Crystal record: Lu4PAsBiSb (P2/m)

This crystal was derived from Sc4PAsSb2 (P2/m) by replacing 50% of the Sb by Bi in an ordered pattern, then replacing Sc by Lu.

Method
r2SCAN: meta-GGA DFT, gave the structure
HSE06: hybrid DFT, relaxed for itself
PBEsol: plane-wave DFT, relaxed for itself
MACE-MPA-0: machine-learned potential, relaxed for itself

Computing times, on virtual CPUs of a shared AMD EPYC server
Method | k-points | One run
r2SCAN | 6×9×5 | 1.8 min on 1 CPU
PBEsol | 6×9×5 | 81 s on 1 CPU
r2SCAN+SOC | 6×9×5 | 77 s on 6 CPUs
HSE06 | 5×7×4 | 61 s on 6 CPUs
MACE-MPA-0 | n/a | under 1 s on 1 CPU
One run is the wall time to compute the 8-atom cell from scratch, at fixed geometry with those k-points, plus any analysis of its bands, orbitals and charges, which differs between methods.

The formation energy's elemental references include orthorhombic P. HSE06 tends to make a metal's bands too wide and its moments too large, so a GGA is often nearer to measurement. The density of states is a broadened average over interpolated bands, and can be 20% or more from the value at the Fermi level itself.

Structure
data_Lu4PAsBiSb
_symmetry_space_group_name_H-M 'P2/m'
_symmetry_Int_Tables_number 10
_cell_length_a 7.129
_cell_length_b 4.117
_cell_length_c 7.255
_cell_angle_alpha 90
_cell_angle_beta 109.11
_cell_angle_gamma 90
loop_
_atom_site_label
_atom_site_fract_x
_atom_site_fract_y
_atom_site_fract_z
P1 0.5 0 0.5
Lu1 0.2483 0 0.7276
Lu2 0.2644 0.5 0.2764
As1 0 0.5 0.5
Bi1 0 0 0
Sb1 0.5 0.5 0

Properties
Property | r2SCAN | HSE06 | PBEsol | MACE-MPA-0
Formation energy (eV/atom) | −1.374 | −1.369 | −1.182 | −1.180
Volume per atom (Å³) | 25.15 | 25.44 | 24.23 | 25.27
Bulk modulus (GPa) | n/a | 74 | 77 | 69
Density of states at E_F (states/eV per atom) | 0.13 | 0.10 | 0.19 | n/a
Shear modulus (GPa) | n/a | 50 | 46 | 40
Debye temperature from elasticity (K) | n/a | 261 | 249 | 233
Highest phonon at Γ (cm⁻¹) | 261 | 255 | 270 | 256

It has no band gap in r2SCAN. It has none in HSE06 either.

Stability
At 0 K, r2SCAN finds no imaginary vibration at the zone centre.